Crystal record: InSc2AlSe6 (R3)

InSc2AlSe6 was modelled from InGa3O6 (R3; itself made from Ga2O3 by substitution) by replacing Ga by Sc, then replacing 33.3% of the Sc by Al in an ordered pattern, then replacing O by Se.

PBEsol: plane-wave DFT (VASP), gave the structure
MACE-MPA-0: machine-learned potential, relaxed for itself
LAK: meta-GGA DFT (VASP), at the PBEsol geometry

Computing times, on virtual CPUs of a shared server
Method | k-points | One run
PBEsol (VASP) | 5×5×5 | 3.8 min on 1 CPU
LAK (VASP) | 5×5×5 | 9.7 min on 2 CPUs
MACE-MPA-0 | n/a | under 1 s on 1 CPU
One run is the wall time to compute the 10-atom cell from scratch, at fixed geometry with those k-points, plus any analysis of its bands, orbitals and charges, which differs between methods.

In PBEsol, the valence edge lies off the points of symmetry and was only roughly located, which at times puts the hole mass 10% or more off.

{"space_group": "R3 (No. 146, hexagonal axes)", "abc_angstrom": [6.686, 6.686, 18.038], "angles": [90, 90, 120], "sites": [["Se", "9b", 0.3602, 0.3251, 0.0789], ["Se", "9b", 0.031, 0.3255, 0.2496], ["Al", "3a", 0, 0, 0.6588], ["Sc", "3a", 0, 0, 0.1517], ["Sc", "3a", 0, 0, 0.3473], ["In", "3a", 0, 0, 0.8568]]}

Sc has 6 Se at 2.65 to 2.73 Å; Al has 6 Se at 2.56 Å; In has 6 Se at 2.69 to 2.85 Å.

Property | Method and value
Band gap (eV) | PBEsol gives 0.68, LAK gives 1.36
Formation energy (eV/atom) | PBEsol gives −1.119, MACE-MPA-0 gives −1.116
Volume per atom (Å³) | PBEsol gives 23.28, MACE-MPA-0 gives 24.02
Bulk modulus (GPa) | MACE-MPA-0 gives 61
Harmonic-mean electron mass (m_e) | PBEsol gives 0.548
Harmonic-mean hole mass (m_e) | PBEsol gives 0.74

In PBEsol the gap is indirect; the valence edge is mainly Se p.

At 0 K, MACE-MPA-0 finds no imaginary vibration in a supercell of 80 atoms.